Relaxed structures: SnBi2Se2Te2

Sheets with different numbers of (0001) layers were taken from layered SnBi2Se2Te2, stacked as in the bulk. Indices refer to the conventional cell of the ordered crystal (R3m). Each sheet stands free in vacuum, and its atoms and in-plane lattice relaxed.

A sheet of SnBi2Se2Te2 (R3m), 1 layer, relaxed in rev-vdW-DF2 (Quantum ESPRESSO):
7
Lattice="4.2619 0 0 -2.1309 3.6909 0 0 0 24.0988" pbc="T T F"
Se 0 0 6.436
Sn 0 2.461 7.798
Se 2.131 1.23 10.072
Bi 0 0 11.624
Te 0 2.461 13.719
Bi 2.131 1.23 15.85
Te 0 0 17.646

A sheet of SnBi2Se2Te2 (R3m), 2 layers, relaxed in rev-vdW-DF2 (Quantum ESPRESSO):
14
Lattice="4.2937 0 0 -2.1468 3.7184 0 0 0 37.6655" pbc="T T F"
Se 0 0 6.378
Sn 0 2.479 7.727
Se 2.147 1.239 9.981
Bi 0 0 11.524
Te 0 2.479 13.581
Bi 2.147 1.239 15.73
Te 0 0 17.513
Se 0 2.479 20.16
Sn 2.147 1.239 21.536
Se 0 0 23.749
Bi 0 2.479 25.292
Te 2.147 1.239 27.35
Bi 0 0 29.483
Te 0 2.479 31.252
